Relaxed structures: SnSiGe2

Biaxial strain was applied to SnSiGe2 in the (0001) plane. Positive strain is tensile. Indices refer to the conventional cell of the ordered crystal (P3m1). The atoms and the rest of the lattice relaxed, so that the only stress is the imposed one.

SnSiGe2 (P3m1), relaxed in PBEsol (VASP):
{"group": "P3m1", "cell": {"a": 4.101, "c": 20.362}, "sites": [["Ge", "1a", 0, 0, 0.1812], ["Ge", "1a", 0, 0, 0.4903], ["Ge", "1a", 0, 0, 0.8234], ["Ge", "1c", "2/3", "1/3", 0.0029], ["Ge", "1c", "2/3", "1/3", 0.3354], ["Ge", "1c", "2/3", "1/3", 0.6697], ["Si", "1a", 0, 0, 0.2992], ["Si", "1c", "2/3", "1/3", 0.4545], ["Si", "1c", "2/3", "1/3", 0.7879], ["Sn", "1a", 0, 0, 0.6203], ["Sn", "1a", 0, 0, 0.9536], ["Sn", "1c", "2/3", "1/3", 0.1316]]}

SnSiGe2 (P3m1), -1.5% biaxial strain in the (0001) plane, relaxed in PBEsol (VASP):
{"group": "P3m1", "cell": {"a": 4.039, "c": 20.518}, "sites": [["Ge", "1a", 0, 0, 0.1827], ["Ge", "1a", 0, 0, 0.4896], ["Ge", "1a", 0, 0, 0.8239], ["Ge", "1c", "2/3", "1/3", 0.0038], ["Ge", "1c", "2/3", "1/3", 0.3358], ["Ge", "1c", "2/3", "1/3", 0.6707], ["Si", "1a", 0, 0, 0.2994], ["Si", "1c", "2/3", "1/3", 0.4537], ["Si", "1c", "2/3", "1/3", 0.7874], ["Sn", "1a", 0, 0, 0.6186], ["Sn", "1a", 0, 0, 0.9529], ["Sn", "1c", "2/3", "1/3", 0.1314]]}

SnSiGe2 (P3m1), -0.75% biaxial strain in the (0001) plane, relaxed in PBEsol (VASP):
{"group": "P3m1", "cell": {"a": 4.07, "c": 20.419}, "sites": [["Ge", "1a", 0, 0, 0.1817], ["Ge", "1a", 0, 0, 0.4903], ["Ge", "1a", 0, 0, 0.8235], ["Ge", "1c", "2/3", "1/3", 0.0032], ["Ge", "1c", "2/3", "1/3", 0.3356], ["Ge", "1c", "2/3", "1/3", 0.6701], ["Si", "1a", 0, 0, 0.2992], ["Si", "1c", "2/3", "1/3", 0.4543], ["Si", "1c", "2/3", "1/3", 0.7878], ["Sn", "1a", 0, 0, 0.6198], ["Sn", "1a", 0, 0, 0.9532], ["Sn", "1c", "2/3", "1/3", 0.1314]]}

SnSiGe2 (P3m1), +0.75% biaxial strain in the (0001) plane, relaxed in PBEsol (VASP):
{"group": "P3m1", "cell": {"a": 4.132, "c": 20.313}, "sites": [["Ge", "1a", 0, 0, 0.1807], ["Ge", "1a", 0, 0, 0.4903], ["Ge", "1a", 0, 0, 0.8233], ["Ge", "1c", "2/3", "1/3", 0.0026], ["Ge", "1c", "2/3", "1/3", 0.3352], ["Ge", "1c", "2/3", "1/3", 0.6695], ["Si", "1a", 0, 0, 0.2992], ["Si", "1c", "2/3", "1/3", 0.4547], ["Si", "1c", "2/3", "1/3", 0.7881], ["Sn", "1a", 0, 0, 0.6207], ["Sn", "1a", 0, 0, 0.954], ["Sn", "1c", "2/3", "1/3", 0.1318]]}

SnSiGe2 (P3m1), +1.5% biaxial strain in the (0001) plane, relaxed in PBEsol (VASP):
{"group": "P3m1", "cell": {"a": 4.162, "c": 20.266}, "sites": [["Ge", "1a", 0, 0, 0.1803], ["Ge", "1a", 0, 0, 0.4902], ["Ge", "1a", 0, 0, 0.8233], ["Ge", "1c", "2/3", "1/3", 0.0023], ["Ge", "1c", "2/3", "1/3", 0.335], ["Ge", "1c", "2/3", "1/3", 0.6692], ["Si", "1a", 0, 0, 0.2992], ["Si", "1c", "2/3", "1/3", 0.4549], ["Si", "1c", "2/3", "1/3", 0.7883], ["Sn", "1a", 0, 0, 0.6211], ["Sn", "1a", 0, 0, 0.9544], ["Sn", "1c", "2/3", "1/3", 0.1321]]}

SnSiGe2 (P3m1), +1.5% biaxial strain in the (0001) plane, other dimensions held, relaxed in PBEsol (VASP):
{"group": "P3m1", "cell": {"a": 4.162, "c": 20.362}, "sites": [["Ge", "1a", 0, 0, 0.1804], ["Ge", "1a", 0, 0, 0.4902], ["Ge", "1a", 0, 0, 0.8234], ["Ge", "1c", "2/3", "1/3", 0.0024], ["Ge", "1c", "2/3", "1/3", 0.3351], ["Ge", "1c", "2/3", "1/3", 0.6693], ["Si", "1a", 0, 0, 0.2991], ["Si", "1c", "2/3", "1/3", 0.4547], ["Si", "1c", "2/3", "1/3", 0.7881], ["Sn", "1a", 0, 0, 0.621], ["Sn", "1a", 0, 0, 0.9543], ["Sn", "1c", "2/3", "1/3", 0.132]]}
